Relaxed structures: Hf2ZrTiO8

Biaxial strain was applied to Hf2ZrTiO8 in the (001) plane. Positive strain is tensile. The atoms and the rest of the lattice relaxed, so that the only stress is the imposed one.

Hf2ZrTiO8 (P-42m), relaxed in PBEsol (VASP):
{"group": "P-42m", "cell": {"a": 5.024, "c": 5.036}, "sites": [["Hf", "2f", 0, 0.5, 0.5], ["O", "4n", 0.2093, 0.2093, 0.7062], ["O", "4n", 0.2868, 0.2868, 0.2145], ["Ti", "1d", 0.5, 0.5, 0], ["Zr", "1a", 0, 0, 0]]}

Hf2ZrTiO8 (P-42m), -1% biaxial strain in the (001) plane, relaxed in PBEsol (VASP):
{"group": "P-42m", "cell": {"a": 4.976, "c": 5.073}, "sites": [["Hf", "2f", 0, 0.5, 0.5], ["O", "4n", 0.2116, 0.2116, 0.7046], ["O", "4n", 0.2841, 0.2841, 0.2106], ["Ti", "1d", 0.5, 0.5, 0], ["Zr", "1a", 0, 0, 0]]}

Hf2ZrTiO8 (P-42m), -1% biaxial strain in the (001) plane, relaxed in r2SCAN (VASP):
{"group": "P-42m", "cell": {"a": 4.987, "c": 5.101}, "sites": [["Hf", "2f", 0, 0.5, 0.5], ["O", "4n", 0.2122, 0.2122, 0.7016], ["O", "4n", 0.2832, 0.2832, 0.2072], ["Ti", "1d", 0.5, 0.5, 0], ["Zr", "1a", 0, 0, 0]]}

Hf2ZrTiO8 (P-42m), -0.5% biaxial strain in the (001) plane, relaxed in PBEsol (VASP):
{"group": "P-42m", "cell": {"a": 5.001, "c": 5.055}, "sites": [["Hf", "2f", 0, 0.5, 0.5], ["O", "4n", 0.2105, 0.2105, 0.7053], ["O", "4n", 0.2854, 0.2854, 0.2124], ["Ti", "1d", 0.5, 0.5, 0], ["Zr", "1a", 0, 0, 0]]}

Hf2ZrTiO8 (P-42m), -0.5% biaxial strain in the (001) plane, relaxed in r2SCAN (VASP):
{"group": "P-42m", "cell": {"a": 5.012, "c": 5.079}, "sites": [["Hf", "2f", 0, 0.5, 0.5], ["O", "4n", 0.2107, 0.2107, 0.7028], ["O", "4n", 0.2848, 0.2848, 0.2097], ["Ti", "1d", 0.5, 0.5, 0], ["Zr", "1a", 0, 0, 0]]}

Hf2ZrTiO8 (P-42m), +0.5% biaxial strain in the (001) plane, relaxed in PBEsol (VASP):
{"group": "P-42m", "cell": {"a": 5.051, "c": 5.018}, "sites": [["Hf", "2f", 0, 0.5, 0.5], ["O", "4n", 0.2082, 0.2082, 0.7069], ["O", "4n", 0.2882, 0.2882, 0.2163], ["Ti", "1d", 0.5, 0.5, 0], ["Zr", "1a", 0, 0, 0]]}

Hf2ZrTiO8 (P-42m), +0.5% biaxial strain in the (001) plane, relaxed in r2SCAN (VASP):
{"group": "P-42m", "cell": {"a": 5.063, "c": 5.041}, "sites": [["Hf", "2f", 0, 0.5, 0.5], ["O", "4n", 0.2082, 0.2082, 0.7049], ["O", "4n", 0.2879, 0.2879, 0.2142], ["Ti", "1d", 0.5, 0.5, 0], ["Zr", "1a", 0, 0, 0]]}

Hf2ZrTiO8 (P-42m), +1% biaxial strain in the (001) plane, relaxed in PBEsol (VASP):
{"group": "P-42m", "cell": {"a": 5.076, "c": 5.001}, "sites": [["Hf", "2f", 0, 0.5, 0.5], ["O", "4n", 0.2072, 0.2072, 0.7076], ["O", "4n", 0.2895, 0.2895, 0.2181], ["Ti", "1d", 0.5, 0.5, 0], ["Zr", "1a", 0, 0, 0]]}

Hf2ZrTiO8 (P-42m), +1% biaxial strain in the (001) plane, relaxed in r2SCAN (VASP):
{"group": "P-42m", "cell": {"a": 5.088, "c": 5.023}, "sites": [["Hf", "2f", 0, 0.5, 0.5], ["O", "4n", 0.2071, 0.2071, 0.7059], ["O", "4n", 0.2893, 0.2893, 0.2163], ["Ti", "1d", 0.5, 0.5, 0], ["Zr", "1a", 0, 0, 0]]}

Hf2ZrTiO8 (P-42m), +1% biaxial strain in the (001) plane, other dimensions held, relaxed in PBEsol (VASP):
{"group": "P-42m", "cell": {"a": 5.076, "c": 5.036}, "sites": [["Hf", "2f", 0, 0.5, 0.5], ["O", "4n", 0.2071, 0.2071, 0.7061], ["O", "4n", 0.289, 0.289, 0.2161], ["Ti", "1d", 0.5, 0.5, 0], ["Zr", "1a", 0, 0, 0]]}

Hf2ZrTiO8 (P-42m), +1% biaxial strain in the (001) plane, other dimensions held, relaxed in r2SCAN (VASP):
{"group": "P-42m", "cell": {"a": 5.088, "c": 5.058}, "sites": [["Hf", "2f", 0, 0.5, 0.5], ["O", "4n", 0.2073, 0.2073, 0.7043], ["O", "4n", 0.2886, 0.2886, 0.2141], ["Ti", "1d", 0.5, 0.5, 0], ["Zr", "1a", 0, 0, 0]]}
